Relaxed structures: TiSiO4

One point defect at a time was put into TiSiO4: Ti-on-Si antisite; H interstitial; Li interstitial. The perfect cell has 24 atoms. Its lattice was held, and the atoms relaxed.

TiSiO4 (F-43m), relaxed in BEEF-vdW (VASP):
{"group": "F-43m", "cell": {"a": 7.952}, "sites": [["O", "16e", 0.1317, 0.1317, 0.3683], ["Si", "4c", 0.25, 0.25, 0.25], ["Ti", "4b", 0, 0, 0.5]]}

TiSiO4 (F-43m), relaxed in r2SCAN+D3(BJ) (our DFT code):
{"group": "F-43m", "cell": {"a": 7.881}, "sites": [["O", "16e", 0.1316, 0.1316, 0.3684], ["Si", "4c", 0.25, 0.25, 0.25], ["Ti", "4b", 0, 0, 0.5]]}

A neutral Ti-on-Si antisite in TiSiO4 (F-43m), 24-atom cell, relaxed in r2SCAN (our DFT code):
{"group": "P-43m", "cell": {"a": 7.893}, "sites": [["O", "4e", 0.1296, 0.1296, 0.1296], ["O", "12i", 0.12, 0.3844, 0.3844], ["Si", "3c", 0, 0.5, 0.5], ["Ti", "1a", 0, 0, 0], ["Ti", "4e", 0.2587, 0.2587, 0.2587]]}

A neutral Ti-on-Si antisite in TiSiO4 (F-43m), 24-atom cell, relaxed in PBEsol (our DFT code):
{"group": "P-43m", "cell": {"a": 7.9}, "sites": [["O", "4e", 0.1295, 0.1295, 0.1295], ["O", "12i", 0.1202, 0.3839, 0.3839], ["Si", "3c", 0, 0.5, 0.5], ["Ti", "1a", 0, 0, 0], ["Ti", "4e", 0.2583, 0.2583, 0.2583]]}

A neutral Ti-on-Si antisite in TiSiO4 (F-43m), 24-atom cell, relaxed in BEEF-vdW (VASP):
{"group": "P-43m", "cell": {"a": 7.952}, "sites": [["O", "4e", 0.1297, 0.1297, 0.1297], ["O", "12i", 0.12, 0.3845, 0.3845], ["Si", "3c", 0, 0.5, 0.5], ["Ti", "1a", 0, 0, 0], ["Ti", "4e", 0.2588, 0.2588, 0.2588]]}

A neutral Ti-on-Si antisite in TiSiO4 (F-43m), 24-atom cell, relaxed in r2SCAN+D3(BJ) (our DFT code):
{"group": "P-43m", "cell": {"a": 7.881}, "sites": [["O", "4e", 0.1297, 0.1297, 0.1297], ["O", "12i", 0.1199, 0.3844, 0.3844], ["Si", "3c", 0, 0.5, 0.5], ["Ti", "1a", 0, 0, 0], ["Ti", "4e", 0.2587, 0.2587, 0.2587]]}

A neutral H interstitial in TiSiO4 (F-43m), 24-atom cell, spin-polarized, relaxed in r2SCAN (our DFT code):
{"group": "P-43m", "cell": {"a": 7.893}, "sites": [["H", "1b", 0.5, 0.5, 0.5], ["O", "4e", 0.1184, 0.1184, 0.1184], ["O", "12i", 0.1183, 0.3816, 0.3816], ["Si", "1a", 0, 0, 0], ["Si", "3c", 0, 0.5, 0.5], ["Ti", "4e", 0.2501, 0.2501, 0.2501]]}

A neutral H interstitial in TiSiO4 (F-43m), 24-atom cell, spin-polarized, relaxed in PBEsol (our DFT code):
{"group": "P-43m", "cell": {"a": 7.9}, "sites": [["H", "1b", 0.5, 0.5, 0.5], ["O", "4e", 0.1188, 0.1188, 0.1188], ["O", "12i", 0.1186, 0.3812, 0.3812], ["Si", "1a", 0, 0, 0], ["Si", "3c", 0, 0.5, 0.5], ["Ti", "4e", 0.2501, 0.2501, 0.2501]]}

A neutral H interstitial in TiSiO4 (F-43m), 24-atom cell, spin-polarized, relaxed in BEEF-vdW (VASP):
{"group": "P-43m", "cell": {"a": 7.952}, "sites": [["H", "1b", 0.5, 0.5, 0.5], ["O", "4e", 0.1183, 0.1183, 0.1183], ["O", "12i", 0.1182, 0.3816, 0.3816], ["Si", "1a", 0, 0, 0], ["Si", "3c", 0, 0.5, 0.5], ["Ti", "4e", 0.25, 0.25, 0.25]]}

A neutral H interstitial in TiSiO4 (F-43m), 24-atom cell, spin-polarized, relaxed in r2SCAN+D3(BJ) (our DFT code):
{"group": "P-43m", "cell": {"a": 7.881}, "sites": [["H", "1b", 0.5, 0.5, 0.5], ["O", "4e", 0.1184, 0.1184, 0.1184], ["O", "12i", 0.1183, 0.3815, 0.3815], ["Si", "1a", 0, 0, 0], ["Si", "3c", 0, 0.5, 0.5], ["Ti", "4e", 0.2501, 0.2501, 0.2501]]}

A neutral Li interstitial in TiSiO4 (F-43m), 24-atom cell, spin-polarized, relaxed in r2SCAN (our DFT code):
{"group": "P-43m", "cell": {"a": 7.893}, "sites": [["Li", "1b", 0.5, 0.5, 0.5], ["O", "4e", 0.1173, 0.1173, 0.1173], ["O", "12i", 0.1242, 0.3851, 0.3851], ["Si", "1a", 0, 0, 0], ["Si", "3c", 0, 0.5, 0.5], ["Ti", "4e", 0.2481, 0.2481, 0.2481]]}

A neutral Li interstitial in TiSiO4 (F-43m), 24-atom cell, spin-polarized, relaxed in PBEsol (our DFT code):
{"group": "P-43m", "cell": {"a": 7.9}, "sites": [["Li", "1b", 0.5, 0.5, 0.5], ["O", "4e", 0.1178, 0.1178, 0.1178], ["O", "12i", 0.1249, 0.3849, 0.3849], ["Si", "1a", 0, 0, 0], ["Si", "3c", 0, 0.5, 0.5], ["Ti", "4e", 0.2482, 0.2482, 0.2482]]}

A neutral Li interstitial in TiSiO4 (F-43m), 24-atom cell, spin-polarized, relaxed in BEEF-vdW (VASP):
{"group": "P-43m", "cell": {"a": 7.952}, "sites": [["Li", "1b", 0.5, 0.5, 0.5], ["O", "4e", 0.1173, 0.1173, 0.1173], ["O", "12i", 0.1244, 0.3853, 0.3853], ["Si", "1a", 0, 0, 0], ["Si", "3c", 0, 0.5, 0.5], ["Ti", "4e", 0.248, 0.248, 0.248]]}

A neutral Li interstitial in TiSiO4 (F-43m), 24-atom cell, spin-polarized, relaxed in r2SCAN+D3(BJ) (our DFT code):
{"group": "P-43m", "cell": {"a": 7.881}, "sites": [["Li", "1b", 0.5, 0.5, 0.5], ["O", "4e", 0.1174, 0.1174, 0.1174], ["O", "12i", 0.1243, 0.3851, 0.3851], ["Si", "1a", 0, 0, 0], ["Si", "3c", 0, 0.5, 0.5], ["Ti", "4e", 0.2481, 0.2481, 0.2481]]}
